Computed properties of NbPt3Se6Te2 (P3m1)

This crystal was derived from TaPt3Se6Te2 (P3m1; itself made from PtSe2 by substitution) by replacing Ta by Nb.

rev-vdW-DF2: plane-wave DFT (VASP), gave the structure
HSE06+D3(BJ): hybrid DFT (VASP), at the rev-vdW-DF2 geometry
r2SCAN+D3(BJ): meta-GGA DFT (GPAW), at the rev-vdW-DF2 geometry

Computing times, on virtual CPUs of a shared Intel Xeon server
Method | k-points | One run
rev-vdW-DF2 (VASP) | 10×10×2 | not given
r2SCAN+D3(BJ) (GPAW) | 10×10×2 | 11 min on 8 CPUs
HSE06+D3(BJ) (VASP) | 10×10×2 | not given
PBEsol+DMFT (w2dynamics) | 10×10×2 | not given
One run is the wall time to compute the 12-atom cell from scratch, at fixed geometry with those k-points, plus any analysis of its bands, orbitals and charges, which differs between methods. HSE06+D3(BJ) (VASP) takes its exact exchange from every second k-point along each axis. DMFT's k-points and times are for primitive cells, which can have fewer atoms, and one run covers its bands and all the iterations of its loop.

HSE06+D3(BJ) tends to make a metal's bands too wide and its moments too large, so a GGA is often nearer to measurement. The density of states is a broadened average over interpolated bands, and can be 20% or more from the value at the Fermi level itself.

Trigonal, P3m1 (No. 156), with a = 3.781 Å, c = 21.762 Å
Se 1c (2/3, 1/3, 0.1695), 1b (1/3, 2/3, 0.0478), 1b (1/3, 2/3, 0.3111), 1c (2/3, 1/3, 0.6996), 1c (2/3, 1/3, 0.9290), 1b (1/3, 2/3, 0.8188)
Te 1c (2/3, 1/3, 0.4417), 1b (1/3, 2/3, 0.5824)
Nb 1a (0, 0, 0.2402)
Pt 1a (0, 0, 0.9881), 1a (0, 0, 0.5127), 1a (0, 0, 0.7590)

Property | Method and value
Formation energy (eV/atom) | rev-vdW-DF2 gives −0.433
Volume per atom (Å³) | rev-vdW-DF2 gives 22.46
Density of states within 0.4 eV of E_F (states/eV per atom) | rev-vdW-DF2 gives 0.46, HSE06+D3(BJ) gives 0.29, r2SCAN+D3(BJ) gives 0.42

It has no band gap in rev-vdW-DF2. It has none in HSE06+D3(BJ) either. Dynamical mean-field theory (PBEsol+DMFT in w2dynamics; U = 3 eV and J = 0.48 eV on Nb d; a static U of 3 eV on Se p and 2 eV on Te p) describes the paramagnet at 600 K. Such results depend on U and J, and some true Mott insulators stay metals. The paramagnet is a Fermi liquid. It has a mass enhancement of 1.2 and no large unscreened d moment.